Orthorhombic CsMnAlF6 from first principles

The starting structure is that of CsFeCrF6 (Imma), with Cr replaced by Mn, and Fe replaced by Al.

Method
VASP relaxed the atoms and the lattice in PBE+U, with PBE PAW potentials (F, Al, Mn_pv, Cs_sv), a 520 eV cutoff, Gaussian smearing of 0.05 eV, U = 3.9 eV on Mn d and 4×4×4 k-points along the computed cell's own vectors. r2SCAN was run once at that geometry, with no U, from the same starting spins. The spins are collinear and spin–orbit coupling is left out, so no moment has an orbital part. An atom's moment is the part within a sphere round it, so the atoms' moments needn't add up to the cell's. In a test, such moments on V to Ni lay typically 0.2 to 0.4 μB from measured ordered moments. In a test, a search of spin orders like the one below ended with antiparallel spins for three in four known antiferromagnets, and with parallel ones for seven in eight ferromagnets.

Computing times, on virtual CPUs of a shared server
Method | k-points | Work | Runs | Total CPU time
PBE+U (VASP) | 4×4×4 | 1 cell of 18 atoms, relaxed | 5 | 2.1 h
r2SCAN (VASP) | 4×4×4 | 1 cell of 18 atoms, fixed geometry | 1 | 82 min
A total includes any relaxation, mostly from another method's geometry, and further runs for band edges, spin states, other properties or references, whose cells and meshes can differ.

The PBE+U formation energy is against the pure elements, each relaxed by the same method but with no U on Mn. It includes the fitted corrections of Wang et al. (2021) that the Materials Project uses: −0.462 eV for each F and −1.668 eV for each Mn. In a test on known compounds, such values lay typically 0.05 eV per atom from measured enthalpies, and over 0.18 in one case of ten. It doesn't show whether the crystal is stable against other compounds.

Structure
The crystal is orthorhombic (Imma). Its 18-atom cell in fractional coordinates:
a, b, c = 7.395, 7.395, 7.395 Å; α, β, γ = 118.44°, 121.19°, 90.34°
F 0.5884 0.3384 0.25
F 0.2147 0.9647 0.25
F 0.5907 0.2916 0.6397
F 0.1519 0.951 0.8603
F 0.1519 0.2916 0.2009
F 0.5907 0.951 0.2991
F 0.4116 0.6616 0.75
F 0.7853 0.0353 0.75
F 0.4093 0.7084 0.3603
F 0.8482 0.049 0.1397
F 0.8482 0.7084 0.7991
F 0.4093 0.049 0.7009
Al 0 0 0
Al 0.5 0 0.5
Mn 0.5 0 0
Mn 0.5 0.5 0.5
Cs 0.1165 0.3665 0.75
Cs 0.8835 0.6335 0.25

Spin moments in μB, in the same order of atoms:
PBE+U: 0.00 0.00 −0.02 0.02 −0.02 0.02 0.00 0.00 −0.02 0.02 −0.02 0.02 0.00 0.00 4.68 −4.68 0.00 0.00
r2SCAN: 0.00 0.00 −0.02 0.02 −0.02 0.02 0.00 0.00 −0.02 0.02 −0.02 0.02 0.00 0.00 4.63 −4.63 0.00 0.00

Results
Net spin moment of the 18-atom cell: PBE+U gives 0.00 μB, r2SCAN gives 0.00 μB
Formation energy: PBE+U gives −3.465 eV/atom
Volume: PBE+U gives 15.92 Å³ per atom

In PBE+U the state given has antiparallel spins that cancel, and a gap at the computed k-points. Its spins started with sizes of 5 μB on Mn. The crystal was first relaxed from a start with parallel spins, and one other pattern of signs was then tried at that geometry. That lay 5 meV per atom of Mn below the first state, so it was relaxed in its turn and is the one given. The first had parallel spins, with a net moment of 10.00 μB for this cell. So small a difference leaves the true order open. The relaxation kept the symmetry of the atoms and their starting spins. Any distortions of under 0.02 Å were then averaged out.